Computed properties of TiTaAl4 (F222)

The starting structure is that of TiSi2 (Fddd), with half of the Ti replaced by Ta and Si replaced by Al in one ordered arrangement.

Structure relaxed by PBE in the program VASP. Also run on that structure: r2SCAN (VASP) and PBEsol (GPAW). Relaxed separately: the machine-learned potential PET-OMat-S.

Computing times, on virtual CPUs of a shared server
Method | k-points | One run
PBE (VASP) | 9×9×9 | not given
PBEsol (GPAW) | 9×9×9 | 7.8 min on 6 CPUs
r2SCAN (VASP) | 9×9×9 | not given
PET-OMat-S | n/a | under 1 s on 1 CPU
One run is the wall time to compute the 6-atom cell from scratch, at fixed geometry with those k-points, plus any analysis of its bands, orbitals and charges, which differs between methods.

A machine-learned potential finds that this structure, once disturbed, distorts and gains at least 55 meV per atom. The density of states is a broadened average over interpolated bands, and can be 20% or more from the value at the Fermi level itself. The spins were started parallel, and another order may lie lower.

The crystal is orthorhombic (F222). Its primitive cell in JSON:
{"lattice_angstrom": [[0.0, 4.2085, 4.6416], [2.5724, 0.0, 4.6416], [2.5724, 4.2085, 0.0]], "species": ["Al", "Al", "Al", "Al", "Ti", "Ta"], "fractional": [[0.8308, 0.1692, 0.8308], [0.1692, 0.8308, 0.1692], [0.0841, 0.4159, 0.0841], [0.4159, 0.0841, 0.4159], [0.5, 0.5, 0.5], [0.75, 0.75, 0.75]]}

Property | PBE | PET-OMat-S | r2SCAN | PBEsol
Formation energy (eV/atom) | −0.133 | −0.156 | n/a | n/a
Spin moment per atom (μB) | 0.07 | n/a | 0.17 | 0.00
Volume per atom (Å³) | 16.75 | 16.61 | n/a | n/a
Density of states at E_F (states/eV per atom) | 1.05 | n/a | 0.80 | 1.09

It has no band gap in PBE, and the states at the Fermi level are mainly Ti d and Ta d.

At 0 K, PET-OMat-S finds it unstable, with imaginary vibration at the zone centre (down to 53i cm⁻¹).